Trigonal ScGa3O6 from first principles

This crystal was modelled from Al2O3 (R-3) by replacing Al by Ga, then replacing 25% of the Ga by Sc in an ordered pattern.

Method
We optimised the atoms and lattice with plane-wave PBEsol in our DFT code, keeping the symmetry. We then ran the hybrid HSEsol (our DFT code) on the result. For comparison we relaxed it with the machine-learned potential MACE-MPA-0+D3(BJ).

Computing times, on virtual CPUs of a shared Intel Xeon (Granite Rapids) server
Method | k-points | One run
PBEsol (our DFT code) | 7×7×7 | 63 s on 1 CPU
r2SCAN (VASP) | 7×7×7 | not given
HSEsol (our DFT code) | 4×4×4 | 3.5 min on 1 CPU
MACE-MPA-0+D3(BJ) | n/a | under 1 s on 1 CPU
One run is the wall time to compute the 10-atom cell from scratch, at fixed geometry with those k-points, plus any analysis of its bands, orbitals and charges, which differs between methods.

Structure
The crystal is trigonal (R-3). Its primitive cell in extended XYZ format, in Å:
10
Lattice="-4.6712 -1.4848 2.5718 -4.6712 2.9697 0 -4.6712 -1.4848 -2.5718" pbc="T T T"
O -8.273 0.002 1.542
O -5.74 -1.334 0.773
O -5.74 1.337 0.769
O -8.273 -1.337 -0.769
O -8.273 1.334 -0.773
O -5.74 -0.002 -1.542
Sc 0 0 0
Ga -7.007 0 0
Ga -4.208 0 0
Ga -9.806 0 0

Sc has 6 O at 2.10 Å; Ga has 6 O at 1.91 to 2.17 Å.

Properties
Property | PBEsol | HSEsol | MACE-MPA-0+D3(BJ)
Band gap (eV) | 3.46 | 5.15 | n/a
Formation energy (eV/atom) | −2.262 | n/a | −2.413
Volume per atom (Å³) | 10.70 | n/a | 10.82
Bulk modulus (GPa) | 172 | n/a | 160
Harmonic-mean electron mass (m_e) | 0.341 | n/a | n/a
Shear modulus (GPa) | 84 | n/a | 81

In PBEsol the gap is indirect; the valence edge is mainly O p; the conduction edge is mainly Ga s and O s.

Stability
At 0 K, PBEsol finds no imaginary vibration at the zone centre. Its PBEsol energy of mixing from Ga2O3 and Sc2O3 in the R-3 structure is +24 meV/atom.